Orthorhombic Li2GeSSe2 from first principles

Li2GeSSe2 was modelled from Cu2GeSSe2 (Cmc21) by replacing Cu by Li.

We optimised the atoms and lattice with plane-wave r2SCAN in our DFT code, keeping the symmetry. We then ran G0W0@r2SCAN (VASP) on the result. For comparison we relaxed it with PBEsol (our DFT code) and the machine-learned potential PET-OMat-S.

Computing times, on virtual CPUs of a shared AMD EPYC server
Method | k-points | One run
r2SCAN (our DFT code) | 5×5×5 | 94 s on 1 CPU
PBEsol (our DFT code) | 5×5×5 | 60 s on 1 CPU
SCAN (VASP) | 5×5×5 | not given
HSE06 (VASP) | 3×3×3 | not given
HISS (our DFT code) | 3×3×3 | 55 s on 2 CPUs
G0W0@r2SCAN (VASP) | 3×3×2 | not given
evGW0@r2SCAN (VASP) | 2×2×2 | not given
PET-OMat-S | n/a | under 1 s on 1 CPU
One run is the wall time to compute the 12-atom cell from scratch, at fixed geometry with those k-points, plus any analysis of its bands, orbitals and charges, which differs between methods. Semilocal runs correct the energies, forces and stresses of HISS (our DFT code) for a coarse k-mesh, and a single run's time leaves them out.

The G0W0@r2SCAN k-mesh misses a band edge, which was reached by a step of 0.21 eV along the r2SCAN bands. The formation energy's elemental references include the S8 molecule.

data_Li2GeSSe2
_symmetry_space_group_name_H-M 'Cmc21'
_symmetry_Int_Tables_number 36
_cell_length_a 12.37
_cell_length_b 7.035
_cell_length_c 6.259
_cell_angle_alpha 90
_cell_angle_beta 90
_cell_angle_gamma 90
loop_
_atom_site_label
_atom_site_fract_x
_atom_site_fract_y
_atom_site_fract_z
S1 0 0.353 0.1365
Li1 0.1584 0.1595 0.0115
Ge1 0 0.6585 0.0094
Se1 0.3426 0.3075 0.1083

Li has 1 S at 2.51 and 3 Se at 2.53 to 2.58 Å; Ge has 2 S at 2.29 to 2.34 and 2 Se at 2.30 Å.

Property | r2SCAN | G0W0@r2SCAN | PBEsol | PET-OMat-S
Band gap (eV) | 2.20 | 3.53 | 1.73 | n/a
Formation energy (eV/atom) | −0.940 | n/a | −0.800 | −0.818
Volume per atom (Å³) | 22.69 | n/a | 22.26 | 23.22
Mean static permittivity | n/a | n/a | 8.3 | n/a
Bulk modulus (GPa) | n/a | n/a | 32 | 30
Harmonic-mean electron mass (m_e) | 0.678 | n/a | 0.593 | n/a

In r2SCAN the gap is indirect; the valence edge is mainly Se p. The self-consistent evGW0@r2SCAN in the program VASP gives a band gap of 3.75 eV.

At 0 K, r2SCAN finds no imaginary vibration at the zone centre.